Relaxed structures: UFe2P2

Biaxial strain was applied to UFe2P2 in the (001) plane. Positive strain is tensile. Indices refer to the conventional cell of the ordered crystal (P4/nmm). The atoms and the rest of the lattice relaxed, so that the only stress is the imposed one.

UFe2P2 (P4/nmm), +0.5% biaxial strain in the (001) plane, spin-polarized, relaxed in PBEsol (our DFT code):
{"group": "P4/nmm", "origin": 2, "cell": {"a": 3.881, "c": 8.776}, "sites": [["Fe", "2b", 0.25, 0.75, 0.5], ["Fe", "2c", 0.25, 0.25, 0.1179], ["P", "2a", 0.25, 0.75, 0], ["P", "2c", 0.25, 0.25, 0.3665], ["U", "2c", 0.25, 0.25, 0.7524]]}

UFe2P2 (P4/nmm), +1% biaxial strain in the (001) plane, spin-polarized, relaxed in PBEsol (our DFT code):
{"group": "P4/nmm", "origin": 2, "cell": {"a": 3.9, "c": 8.738}, "sites": [["Fe", "2b", 0.25, 0.75, 0.5], ["Fe", "2c", 0.25, 0.25, 0.117], ["P", "2a", 0.25, 0.75, 0], ["P", "2c", 0.25, 0.25, 0.3663], ["U", "2c", 0.25, 0.25, 0.7523]]}

UFe2P2 (P4/nmm), +1.5% biaxial strain in the (001) plane, spin-polarized, relaxed in PBEsol (our DFT code):
{"group": "P4/nmm", "origin": 2, "cell": {"a": 3.92, "c": 8.701}, "sites": [["Fe", "2b", 0.25, 0.75, 0.5], ["Fe", "2c", 0.25, 0.25, 0.116], ["P", "2a", 0.25, 0.75, 0], ["P", "2c", 0.25, 0.25, 0.366], ["U", "2c", 0.25, 0.25, 0.7522]]}

UFe2P2 (P4/nmm), +1.5% biaxial strain in the (001) plane, spin-polarized, relaxed in r2SCAN (VASP) (doubtful):
{"group": "P4/nmm", "origin": 2, "cell": {"a": 4.034, "c": 8.79}, "sites": [["Fe", "2b", 0.25, 0.75, 0.5], ["Fe", "2c", 0.25, 0.25, 0.1096], ["P", "2a", 0.25, 0.75, 0], ["P", "2c", 0.25, 0.25, 0.3606], ["U", "2c", 0.25, 0.25, 0.7556]]}

UFe2P2 (P4/nmm), +1.5% biaxial strain in the (001) plane, other dimensions held, spin-polarized, relaxed in PBEsol (our DFT code):
{"group": "P4/nmm", "origin": 2, "cell": {"a": 3.92, "c": 8.814}, "sites": [["Fe", "2b", 0.25, 0.75, 0.5], ["Fe", "2c", 0.25, 0.25, 0.1169], ["P", "2a", 0.25, 0.75, 0], ["P", "2c", 0.25, 0.25, 0.3663], ["U", "2c", 0.25, 0.25, 0.7525]]}
